Y2Zn2Tl (P4/mbm)

Y2Zn2Tl was modelled from Y2Zn2In (P4/mbm) by replacing In by Tl.

How was it computed?
Structure relaxed by r2SCAN in a DFT program. Relaxed separately: the hybrid HSE06, PBEsol and the machine-learned potential PET-OMAD-S.

Computing times, on virtual CPUs of a shared Intel Xeon server
Method | k-points | One run
r2SCAN | 5×5×7 | 2.2 min on 1 CPU
PBEsol | 5×5×7 | 53 s on 1 CPU
r2SCAN+rVV10 | 5×5×7 | 67 s on 1 CPU
HSE06 | 5×5×7 | 77 s on 8 CPUs
HSEsol | 5×5×7 | 93 s on 6 CPUs
PET-OMAD-S | n/a | under 1 s on 1 CPU
One run is the wall time to compute the 10-atom cell from scratch, at fixed geometry with those k-points, plus any analysis of its bands, orbitals and charges, which differs between methods.

HSE06 tends to make a metal's bands too wide and its moments too large, so a GGA is often nearer to measurement. The density of states is a broadened average over interpolated bands, and can be 20% or more from the value at the Fermi level itself.

Where are the atoms?
The crystal is tetragonal (P4/mbm). Its primitive cell in POSCAR format:
Y2Zn2Tl
1.0
7.2476 0 0
0 7.2476 0
0 0 4.349
Zn Y Tl
4 4 2
Direct
0.3783 0.8783 0.5
0.6217 0.1217 0.5
0.1217 0.3783 0.5
0.8783 0.6217 0.5
0.1721 0.6721 0
0.8279 0.3279 0
0.3279 0.1721 0
0.6721 0.8279 0
0 0 0.5
0.5 0.5 0.5

What does the calculation predict?
Property | r2SCAN | HSE06 | PBEsol | PET-OMAD-S
Formation energy (eV/atom) | −0.442 | −0.433 | −0.404 | −0.412
Volume per atom (Å³) | 22.84 | 23.24 | 22.13 | 22.13
Bulk modulus (GPa) | 68 | n/a | 70 | 63
Density of states at E_F (states/eV per atom) | 0.59 | 0.49 | 0.71 | n/a
Shear modulus (GPa) | 36 | n/a | n/a | 36
Debye temperature from elasticity (K) | 255 | n/a | n/a | 254
Highest phonon at Γ (cm⁻¹) | n/a | n/a | 217 | 210

It has no band gap in r2SCAN. It has none in HSE06 or HSEsol either. With 6×6×10 k-points in place of 5×5×7, r2SCAN gives a density of states at E_F of 0.65 states/eV per atom.

What is known of its stability?
At 0 K, PBEsol finds no imaginary vibration at the zone centre.